Relaxed structures: Nb6C5

In Nb6C5, every Nb atom was replaced by V, Zr or Ta. Each began in the structure of Nb6C5, and the atoms and the lattice relaxed within its symmetry.

Nb6C5 (C2/m), relaxed in vdW-DF3-opt2 (Quantum ESPRESSO):
{"group": "C2/m", "cell": {"a": 5.477, "b": 9.466, "c": 5.465, "beta": 109.64}, "sites": [["C", "2a", 0, 0, 0], ["C", "4g", 0, 0.3332, 0], ["C", "4h", 0, 0.1648, 0.5], ["Nb", "4i", 0.2366, 0, 0.763], ["Nb", "8j", 0.2416, 0.1758, 0.2466]]}

Nb6C5 (C2/m), relaxed in r2SCAN+SOC (our DFT code):
{"group": "C2/m", "cell": {"a": 5.491, "b": 9.491, "c": 5.479, "beta": 109.67}, "sites": [["C", "2a", 0, 0, 0], ["C", "4g", 0, 0.3331, 0], ["C", "4h", 0, 0.1648, 0.5], ["Nb", "4i", 0.2356, 0, 0.7643], ["Nb", "8j", 0.2404, 0.1766, 0.2465]]}

V6C5 (C2/m), relaxed in r2SCAN+SOC (our DFT code):
{"group": "C2/m", "cell": {"a": 5.09, "b": 8.78, "c": 5.067, "beta": 109.67}, "sites": [["C", "2a", 0, 0, 0], ["C", "4g", 0, 0.336, 0], ["C", "4h", 0, 0.1663, 0.5], ["V", "4i", 0.2313, 0, 0.7696], ["V", "8j", 0.2344, 0.1805, 0.2445]]}

Zr6C5 (C2/m), relaxed in r2SCAN+SOC (our DFT code):
{"group": "C2/m", "cell": {"a": 5.787, "b": 10.001, "c": 5.786, "beta": 109.58}, "sites": [["C", "2a", 0, 0, 0], ["C", "4g", 0, 0.3315, 0], ["C", "4h", 0, 0.1667, 0.5], ["Zr", "4i", 0.2385, 0, 0.7621], ["Zr", "8j", 0.2403, 0.1742, 0.2459]]}

Ta6C5 (C2/m), relaxed in vdW-DF3-opt2 (Quantum ESPRESSO):
{"group": "C2/m", "cell": {"a": 5.442, "b": 9.436, "c": 5.436, "beta": 109.69}, "sites": [["C", "2a", 0, 0, 0], ["C", "4g", 0, 0.3328, 0], ["C", "4h", 0, 0.1643, 0.5], ["Ta", "4i", 0.2397, 0, 0.7599], ["Ta", "8j", 0.2444, 0.1736, 0.2479]]}

Ta6C5 (C2/m), relaxed in r2SCAN+SOC (our DFT code):
{"group": "C2/m", "cell": {"a": 5.442, "b": 9.439, "c": 5.436, "beta": 109.72}, "sites": [["C", "2a", 0, 0, 0], ["C", "4g", 0, 0.3328, 0], ["C", "4h", 0, 0.1642, 0.5], ["Ta", "4i", 0.2392, 0, 0.7604], ["Ta", "8j", 0.2439, 0.1739, 0.2479]]}

Ta6C5 (C2/m), relaxed in HSE06 (our DFT code):
{"group": "C2/m", "cell": {"a": 5.432, "b": 9.423, "c": 5.425, "beta": 109.72}, "sites": [["C", "2a", 0, 0, 0], ["C", "4g", 0, 0.3331, 0], ["C", "4h", 0, 0.1642, 0.5], ["Ta", "4i", 0.2385, 0, 0.7609], ["Ta", "8j", 0.2432, 0.1745, 0.2475]]}

V6C5 (C2/m), held on the lattice of Nb6C5, relaxed in r2SCAN (our DFT code):
{"group": "C2/m", "cell": {"a": 5.492, "b": 9.49, "c": 5.479, "beta": 109.67}, "sites": [["C", "2a", 0, 0, 0], ["C", "4g", 0, 0.3413, 0], ["C", "4h", 0, 0.1723, 0.5], ["V", "4i", 0.2266, 0, 0.7961], ["V", "8j", 0.21, 0.1954, 0.2423]]}

V6C5 (C2/m), held on the lattice of Nb6C5, relaxed in PBEsol (our DFT code):
{"group": "C2/m", "cell": {"a": 5.451, "b": 9.42, "c": 5.438, "beta": 109.64}, "sites": [["C", "2a", 0, 0, 0], ["C", "4g", 0, 0.3412, 0], ["C", "4h", 0, 0.1709, 0.5], ["V", "4i", 0.2253, 0, 0.7909], ["V", "8j", 0.2136, 0.1937, 0.2407]]}

V6C5 (C2/m), held on the lattice of Nb6C5, relaxed in r2SCAN+SOC (our DFT code):
{"group": "C2/m", "cell": {"a": 5.491, "b": 9.491, "c": 5.479, "beta": 109.68}, "sites": [["C", "2a", 0, 0, 0], ["C", "4g", 0, 0.3414, 0], ["C", "4h", 0, 0.1725, 0.5], ["V", "4i", 0.2271, 0, 0.7964], ["V", "8j", 0.21, 0.1954, 0.2422]]}
